Computed properties of Cd3ZnS3Se (Ima2)

This crystal was modelled from Cd3ZnS3Se (R3m; itself made from Cd3ZnS4 by substitution) by rearranging the S and Se atoms into a pattern of space group Ima2.

How was it computed?
We optimised the atoms and lattice with plane-wave PBEsol in our DFT code, keeping the symmetry. We then ran the hybrid HSE06@PBE (GPAW) on the result. For comparison we relaxed it with the machine-learned potential PET-OMat-S.

Computing times, on virtual CPUs of a shared Intel Xeon (Granite Rapids) server
Method | k-points | One run
PBEsol (our DFT code) | 4×4×4 | 3.6 min on 1 CPU
r2SCAN (our DFT code) | 4×4×4 | 91 s on 2 CPUs
HSE06@PBE (GPAW) | 2×2×2 | not given
PET-OMat-S | n/a | under 1 s on 1 CPU
One run is the wall time to compute the 16-atom cell from scratch, at fixed geometry with those k-points, plus any analysis of its bands, orbitals and charges, which differs between methods.

The formation energy's elemental references include the S8 molecule.

Where are the atoms?
data_Cd3ZnS3Se
_symmetry_space_group_name_H-M 'Ima2'
_symmetry_Int_Tables_number 46
_cell_length_a 8.144
_cell_length_b 8.178
_cell_length_c 11.538
_cell_angle_alpha 90
_cell_angle_beta 90
_cell_angle_gamma 90
loop_
_atom_site_label
_atom_site_fract_x
_atom_site_fract_y
_atom_site_fract_z
S1 0.0129 0.2484 0.3725
S2 0.25 0.4864 0.135
Se1 0.25 0.0125 0.136
Zn1 0.25 0.2576 0.2575
Cd1 0.25 0.7428 0.2559
Cd2 0 0 0.5041
Cd3 0 0 0.9967

What does the calculation predict?
Band gap (eV): PBEsol gives 0.90, HSE06@PBE gives 1.92
Formation energy (eV/atom): PBEsol gives −0.651, PET-OMat-S gives −0.663
Volume per atom (Å³): PBEsol gives 24.02, PET-OMat-S gives 25.43
Bulk modulus (GPa): PET-OMat-S gives 54

In PBEsol the gap is direct in this ordered cell; the valence edge is mainly Se p and S p; the conduction edge is mainly Cd s and S s. r2SCAN in our DFT code disagrees on the formation energy, giving −0.831 eV/atom.

What is known of its stability?
At 0 K, PET-OMat-S finds no imaginary vibration at the zone centre.